Relaxed structures: SnS

The amount of In in SnS was varied, by putting it in place of one Sn atom in cells of 32, 16 and 8 atoms. In each cell the atoms and the lattice relaxed.

In substituting for Sn in SnS (Pnma), 6.25% In, spin-polarized, relaxed in rev-vdW-DF2 (VASP):
32
Lattice="-0.034 0 -8.6268 -0.017 -7.9929 -4.3134 -11.3398 0 -0.0434" pbc="T T T"
In -4.314 -6.994 -11.254
S -1.664 -6.994 -10.89
S -9.669 -4.992 -10.71
Sn -7.04 -5.027 -10.342
Sn -1.391 -4.997 -9.131
Sn -1.442 -1 -9.107
S -4.029 -5.012 -8.773
S -4.065 -1.015 -8.735
S -7.366 -3.017 -8.561
S -7.392 -6.994 -8.547
Sn -10.011 -6.994 -8.161
Sn -9.991 -3.001 -8.173
Sn -4.352 -6.994 -6.976
Sn -4.33 -3.008 -6.977
S -1.734 -6.994 -6.578
S -1.709 -3.004 -6.589
S -9.69 -4.995 -6.394
S -9.652 -1.003 -6.397
Sn -7.066 -4.996 -6.009
Sn -7.023 -0.968 -6.029
Sn -1.425 -4.995 -4.793
Sn -1.374 -0.998 -4.818
S -4.012 -0.982 -4.459
S -4.048 -4.98 -4.421
S -7.398 -6.994 -4.245
S -7.349 -2.978 -4.247
Sn -9.974 -2.994 -3.86
Sn -10.017 -6.994 -3.845
Sn -4.313 -2.987 -2.664
S -1.692 -2.99 -2.276
S -9.673 -1 -2.08
Sn -7.049 -0.999 -1.696

In substituting for Sn in SnS (Pnma), 12.5% In, relaxed in rev-vdW-DF2 (VASP):
16
Lattice="0.0162 4.0065 4.2483 0.0162 -4.0065 4.2483 11.4272 0 0.04" pbc="T T T"
In 7.241 1.002 1.717
S 9.861 1.002 2.076
S 1.717 -0.99 2.245
Sn 4.341 -0.98 2.578
Sn 10.035 -0.991 3.85
Sn 10.035 2.994 3.85
S 7.366 -0.951 4.134
S 7.366 2.954 4.134
S 4.026 -3.005 4.336
S 4.004 1.002 4.388
Sn 1.397 -3.005 4.697
Sn 1.396 1.002 4.719
Sn 7.09 1.002 5.948
S 9.711 1.002 6.3
S 1.733 -1.014 6.493
Sn 4.358 -1.023 6.827

In substituting for Sn in SnS (Pnma), 25% In, relaxed in rev-vdW-DF2 (VASP) (doubtful):
8
Lattice="0 3.9733 0 0.0431 0 4.1601 11.5566 0 0.1137" pbc="T T T"
S 4.012 0.993 0.076
Sn 1.394 0.993 0.369
In 7.304 0.993 1.933
S 9.966 0.993 2.096
S 1.768 2.98 2.175
Sn 4.403 2.98 2.409
Sn 10.124 2.98 3.92
S 7.428 2.98 4.117
